Relaxed structures: Nb5MoN6

Biaxial strain was applied to Nb5MoN6 in the (0001) plane. Positive strain is tensile. The atoms and the rest of the lattice relaxed, so that the only stress is the imposed one.

Nb5MoN6 (P-6m2), -1% biaxial strain in the (0001) plane, relaxed in LDA (VASP):
{"group": "P-6m2", "cell": {"a": 2.905, "c": 16.476}, "sites": [["Mo", "1e", "2/3", "1/3", 0], ["N", "2g", 0, 0, 0.0803], ["N", "2g", 0, 0, 0.2483], ["N", "2g", 0, 0, 0.4161], ["Nb", "1d", "1/3", "2/3", 0.5], ["Nb", "2h", "1/3", "2/3", 0.1653], ["Nb", "2i", "2/3", "1/3", 0.3326]]}

Nb5MoN6 (P-6m2), -2% biaxial strain in the (0001) plane, relaxed in LDA (VASP):
{"group": "P-6m2", "cell": {"a": 2.876, "c": 16.582}, "sites": [["Mo", "1e", "2/3", "1/3", 0], ["N", "2g", 0, 0, 0.0801], ["N", "2g", 0, 0, 0.2483], ["N", "2g", 0, 0, 0.4161], ["Nb", "1d", "1/3", "2/3", 0.5], ["Nb", "2h", "1/3", "2/3", 0.1654], ["Nb", "2i", "2/3", "1/3", 0.3327]]}

Nb5MoN6 (P-6m2), -3% biaxial strain in the (0001) plane, relaxed in LDA (VASP):
{"group": "P-6m2", "cell": {"a": 2.847, "c": 16.696}, "sites": [["Mo", "1e", "2/3", "1/3", 0], ["N", "2g", 0, 0, 0.08], ["N", "2g", 0, 0, 0.2484], ["N", "2g", 0, 0, 0.4161], ["Nb", "1d", "1/3", "2/3", 0.5], ["Nb", "2h", "1/3", "2/3", 0.1655], ["Nb", "2i", "2/3", "1/3", 0.3327]]}

Nb5MoN6 (P-6m2), -3% biaxial strain in the (0001) plane, other dimensions held, relaxed in LDA (VASP):
{"group": "P-6m2", "cell": {"a": 2.847, "c": 16.377}, "sites": [["Mo", "1e", "2/3", "1/3", 0], ["N", "2g", 0, 0, 0.0802], ["N", "2g", 0, 0, 0.2483], ["N", "2g", 0, 0, 0.4162], ["Nb", "1d", "1/3", "2/3", 0.5], ["Nb", "2h", "1/3", "2/3", 0.1654], ["Nb", "2i", "2/3", "1/3", 0.3327]]}
